Relaxed structures: Ni7PtSn8

In Ni7PtSn8, every Pt atom was replaced by Cu or Au. Each began in the structure of Ni7PtSn8, and the atoms and the lattice relaxed within its symmetry.

Ni7PtSn8 (P-3m1), relaxed in SG4 (VASP):
{"group": "P-3m1", "cell": {"a": 7.905, "c": 5.079}, "sites": [["Ni", "1a", 0, 0, 0], ["Ni", "3e", 0, 0.5, 0], ["Ni", "3f", 0, 0.5, 0.5], ["Pt", "1b", 0, 0, 0.5], ["Sn", "2d", "1/3", "2/3", 0.2553], ["Sn", "6i", 0.1715, 0.3431, 0.7576]]}

Ni7PtSn8 (P-3m1), relaxed in vdW-DF (SIESTA):
{"group": "P-3m1", "cell": {"a": 8.187, "c": 5.216}, "sites": [["Ni", "1a", 0, 0, 0], ["Ni", "3e", 0, 0.5, 0], ["Ni", "3f", 0, 0.5, 0.5], ["Pt", "1b", 0, 0, 0.5], ["Sn", "2d", "1/3", "2/3", 0.2552], ["Sn", "6i", 0.1716, 0.3431, 0.7569]]}

CuNi7Sn8 (P-3m1), relaxed in PBEsol (our DFT code):
{"group": "P-3m1", "cell": {"a": 7.901, "c": 5.009}, "sites": [["Cu", "1b", 0, 0, 0.5], ["Ni", "1a", 0, 0, 0], ["Ni", "3e", 0, 0.5, 0], ["Ni", "3f", 0, 0.5, 0.5], ["Sn", "2d", "1/3", "2/3", 0.7488], ["Sn", "6i", 0.1694, 0.3388, 0.2453]]}

Ni7AuSn8 (P-3m1), relaxed in PBEsol (our DFT code):
{"group": "P-3m1", "cell": {"a": 7.967, "c": 5.07}, "sites": [["Au", "1b", 0, 0, 0.5], ["Ni", "1a", 0, 0, 0], ["Ni", "3e", 0, 0.5, 0], ["Ni", "3f", 0, 0.5, 0.5], ["Sn", "2d", "1/3", "2/3", 0.7437], ["Sn", "6i", 0.1747, 0.3494, 0.2374]]}

Ni7AuSn8 (P-3m1), relaxed in SG4 (VASP):
{"group": "P-3m1", "cell": {"a": 7.96, "c": 5.069}, "sites": [["Au", "1b", 0, 0, 0.5], ["Ni", "1a", 0, 0, 0], ["Ni", "3e", 0, 0.5, 0], ["Ni", "3f", 0, 0.5, 0.5], ["Sn", "2d", "1/3", "2/3", 0.2561], ["Sn", "6i", 0.1745, 0.3491, 0.7624]]}

Ni7AuSn8 (P-3m1), relaxed in HSE06 (our DFT code):
{"group": "P-3m1", "cell": {"a": 7.959, "c": 5.124}, "sites": [["Au", "1b", 0, 0, 0.5], ["Ni", "1a", 0, 0, 0], ["Ni", "3e", 0, 0.5, 0], ["Ni", "3f", 0, 0.5, 0.5], ["Sn", "2d", "1/3", "2/3", 0.7433], ["Sn", "6i", 0.1751, 0.3503, 0.2369]]}

Ni7AuSn8 (P-3m1), relaxed in vdW-DF (SIESTA):
{"group": "P-3m1", "cell": {"a": 8.237, "c": 5.224}, "sites": [["Au", "1b", 0, 0, 0.5], ["Ni", "1a", 0, 0, 0], ["Ni", "3e", 0, 0.5, 0], ["Ni", "3f", 0, 0.5, 0.5], ["Sn", "2d", "1/3", "2/3", 0.7431], ["Sn", "6i", 0.175, 0.35, 0.2369]]}
